Relaxed structures: Ba2Zn2Al

In Ba2Zn2Al, one Zn atom in 12 (9-fold site) was replaced by Li or Au. All runs used one cell of 30 atoms, in which the atoms and the lattice relaxed.

Ba2Zn2Al (C2/m), relaxed in r2SCAN:
{"group": "C2/m", "cell": {"a": 11.663, "b": 4.987, "c": 11.784, "beta": 118.87}, "sites": [["Al", "4i", 0.1295, 0.5, 0.3519], ["Ba", "4i", 0.0975, 0, 0.8775], ["Ba", "4i", 0.1782, 0.5, 0.6612], ["Zn", "4i", 0.0923, 0.5, 0.1134], ["Zn", "4i", 0.1004, 0, 0.4501]]}

Li substituting for Zn (9-fold site) in Ba2Zn2Al (C2/m), 1 in 12, relaxed in PBEsol:
30
Lattice="-5.6973 7.3309 0.1847 -5.6973 -7.3309 0.1847 5.7265 0 10.0145" pbc="T T T"
Zn -6.135 -4.853 1.36
Ba -3.875 -2.471 1.418
Ba -3.875 2.471 1.418
Zn -6.135 4.853 1.36
Ba -9.573 0 1.544
Zn -6.138 0 1.496
Ba -1.788 0 3.362
Ba -7.467 -2.431 3.672
Ba -7.467 2.431 3.672
Al -5.206 -4.896 3.838
Al -5.206 4.896 3.838
Al -5.163 0 3.904
Zn 1.501 0 4.508
Zn -4.173 -2.447 4.759
Zn -4.173 2.447 4.759
Zn -1.53 -2.423 5.608
Zn -1.53 2.423 5.608
Zn -7.187 0 5.865
Al -0.537 0 6.417
Al -0.49 -4.871 6.542
Al -0.49 4.871 6.542
Ba 1.782 -2.42 6.705
Ba 1.782 2.42 6.705
Ba -3.909 0 6.947
Ba 4.13 0 8.857
Zn 0.5 -4.791 9.02
Ba -1.805 -2.445 8.996
Li 0.443 0 9.025
Ba -1.805 2.445 8.996
Zn 0.5 4.791 9.02

Li substituting for Zn (9-fold site) in Ba2Zn2Al (C2/m), 1 in 12, relaxed in HSE06 (doubtful: it relaxed to a cell whose proportions differ from the given one's by over 8%):
30
Lattice="-6.2101 7.2524 0.0311 -6.2101 -7.2524 0.0311 6.533 0 10.6621" pbc="T T T"
Zn -6.724 -4.821 1.298
Ba -4.308 -2.463 1.336
Ba -10.498 0 1.313
Ba -4.308 2.463 1.336
Zn -6.724 4.821 1.298
Zn -6.734 0 1.413
Al -5.522 -4.843 3.721
Ba -1.887 0 3.68
Al -5.522 4.843 3.721
Ba -1.856 -4.844 3.77
Al -5.5 0 3.759
Ba -1.856 4.844 3.77
Zn 1.396 0 4.647
Zn -4.78 -2.423 4.717
Zn -4.78 2.423 4.717
Zn -1.147 -2.41 5.996
Zn -1.147 2.41 5.996
Zn -7.302 0 6.074
Ba 2.153 -2.404 6.908
Al -0.426 0 6.892
Ba 2.153 2.404 6.908
Al -0.391 -4.82 6.997
Ba -4.026 0 6.973
Al -0.391 4.82 6.997
Zn 0.884 -4.782 9.421
Ba -1.573 -2.438 9.419
Ba 4.801 0 9.43
Ba -1.573 2.438 9.419
Zn 0.884 4.782 9.421
Li 0.817 0 9.457

Au substituting for Zn (9-fold site) in Ba2Zn2Al (C2/m), 1 in 12, relaxed in PBEsol:
30
Lattice="-5.6571 7.3452 0.2093 -5.6571 -7.3452 0.2093 5.6435 0 9.8964" pbc="T T T"
Zn -6.101 -4.859 1.374
Ba -3.862 -2.409 1.361
Zn -6.115 0 1.437
Ba -3.862 2.409 1.361
Zn -6.101 4.859 1.374
Ba -9.601 0 1.581
Ba -1.75 0 3.408
Ba -7.426 -2.432 3.623
Ba -7.426 2.432 3.623
Al -5.169 -4.886 3.84
Al -5.169 4.886 3.84
Al -5.143 0 3.869
Zn 1.505 0 4.507
Zn -4.146 -2.45 4.731
Zn -4.146 2.45 4.731
Zn -1.538 -2.457 5.579
Zn -1.538 2.457 5.579
Zn -7.174 0 5.8
Al -0.516 -4.894 6.477
Al -0.506 0 6.455
Al -0.516 4.894 6.477
Ba 1.742 -2.442 6.7
Ba 1.742 2.442 6.7
Ba -3.925 0 6.922
Ba 3.845 0 8.715
Zn 0.431 -4.882 8.934
Ba -1.751 -2.388 8.942
Au 0.476 0 8.903
Ba -1.751 2.388 8.942
Zn 0.431 4.882 8.934

Au substituting for Zn (9-fold site) in Ba2Zn2Al (C2/m), 1 in 12, relaxed in HSE06 (doubtful: it relaxed to a cell whose proportions differ from the given one's by over 8%):
30
Lattice="-6.0813 7.3156 0.0568 -6.0813 -7.3156 0.0568 6.3564 0 10.5154" pbc="T T T"
Zn -6.578 -4.878 1.295
Ba -4.207 -2.427 1.273
Ba -10.327 0 1.341
Zn -6.542 0 1.329
Ba -4.207 2.427 1.273
Zn -6.578 4.878 1.295
Al -5.396 -4.876 3.72
Ba -7.881 -2.42 3.747
Ba -1.804 0 3.689
Ba -7.881 2.42 3.747
Al -5.396 4.876 3.72
Al -5.379 0 3.751
Zn 1.462 0 4.633
Zn -4.606 -2.444 4.698
Zn -4.606 2.444 4.698
Zn -1.209 -2.452 5.926
Zn -1.209 2.452 5.926
Zn -7.258 0 5.993
Al -0.429 -4.884 6.915
Ba 2.061 -2.437 6.9
Al -0.377 0 6.876
Ba 2.061 2.437 6.9
Al -0.429 4.884 6.915
Ba -4.004 0 6.955
Zn 0.744 -4.914 9.328
Ba -1.519 -2.385 9.347
Au 0.785 0 9.313
Ba 4.392 0 9.252
Ba -1.519 2.385 9.347
Zn 0.744 4.914 9.328
